Relaxed structures: B2NP

In B2NP, one N atom in 6 (site 2 of 3) was replaced by C, O or S. All runs used one cell of 24 atoms, in which the atoms and the lattice relaxed.

B2NP (Cm), relaxed in PBE (VASP):
{"group": "Cm", "cell": {"a": 14.998, "b": 2.907, "c": 5.076, "beta": 109.34}, "sites": [["B", "2a", 0.0085, 0.5, 0.4531], ["B", "2a", 0.1588, 0.5, 0.2877], ["B", "2a", 0.1737, 0, 0.8759], ["B", "2a", 0.3224, 0.5, 0.1427], ["B", "2a", 0.345, 0, 0.7195], ["B", "2a", 0.4913, 0.5, 0.0129], ["N", "2a", 0.0398, 0.5, 0.1857], ["N", "2a", 0.2084, 0.5, 0.0448], ["N", "2a", 0.376, 0.5, 0.904], ["P", "2a", 0.0419, 0, 0.7034], ["P", "2a", 0.2082, 0, 0.5412], ["P", "2a", 0.3759, 0, 0.3792]]}

C substituting for N (site 2 of 3) in B2NP (Cm), 1 in 6, relaxed in PBE (VASP):
24
Lattice="0.0005 -5.6998 -0.0003 1.7639 2.8495 -4.8261 5.858 1.4247 4.7152" pbc="T T T"
B 1.838 -2.849 -4.673
B 1.855 -0.002 -4.671
B 3.635 0.001 -2.485
B 3.599 2.851 -2.484
N 5.101 2.85 -1.861
P 2.531 -1.406 -1.804
N 5.128 -0.003 -1.837
P 2.529 1.404 -1.806
B 5.314 -0.008 -0.23
B 5.279 2.857 -0.244
B 2.28 -4.273 0.112
B 2.276 -1.425 0.112
N 6.815 -0.017 0.404
N 6.798 2.865 0.399
P 4.18 -1.415 0.542
P 4.194 1.414 0.541
C 1.633 -2.851 0.716
N 1.61 -0.001 0.718
B 6.748 -0.004 1.976
B 6.738 2.853 1.973
B 4.054 -4.271 2.478
B 4.055 -1.428 2.474
P 5.888 -1.423 2.902
P 5.894 1.421 2.892

O substituting for N (site 2 of 3) in B2NP (Cm), 1 in 6, relaxed in PBE (VASP):
24
Lattice="-0.0634 -5.9424 -0.025 1.658 2.9704 -4.8048 5.9413 1.5683 4.9049" pbc="T T T"
B 1.665 -0.132 -4.77
B 1.734 2.952 -4.693
B 3.567 2.978 -2.412
P 2.469 -1.504 -1.84
B 3.572 -0.004 -1.789
P 2.516 1.503 -1.824
N 5.041 3.009 -1.727
N 5.067 0.039 -1.579
B 2.516 -0.935 -0.066
B 5.208 3.028 -0.075
B 5.252 0.069 0.048
B 2.146 -4.388 0.102
O 1.341 -3.262 0.542
N 6.757 0.047 0.596
N 6.809 3.012 0.56
P 4.183 -1.413 0.671
N 1.633 0.084 0.674
P 4.159 1.585 0.69
B 6.771 3.01 2.137
B 6.726 0.068 2.175
B 4.024 -4.38 2.606
B 4.039 -1.436 2.601
P 5.891 -1.446 2.987
P 5.931 1.55 3.045

S substituting for N (site 2 of 3) in B2NP (Cm), 1 in 6, relaxed in PBE (VASP):
24
Lattice="-0.0094 -5.9584 0.0012 1.7181 2.9829 -4.8462 5.9169 1.498 4.8161" pbc="T T T"
B 1.782 -2.943 -4.719
B 3.592 2.984 -2.425
B 3.654 0.008 -2.252
P 2.564 -1.474 -1.84
P 2.556 1.486 -1.848
N 5.086 2.983 -1.814
N 5.137 0.005 -1.747
B 5.19 2.985 -0.168
B 5.286 -0.002 -0.11
B 2.391 -1.271 0.045
B 2.399 1.284 0.044
B 7.462 1.505 0.06
N 6.809 0.012 0.505
N 6.76 2.963 0.491
P 4.239 -1.461 0.593
P 4.251 1.469 0.6
S 1.666 -2.971 0.7
N 1.634 0.007 0.685
B 6.763 0.021 2.106
B 6.742 2.972 2.089
B 4.068 -1.473 2.531
B 4.07 -4.471 2.551
P 5.917 -1.479 2.949
P 5.922 1.495 2.986
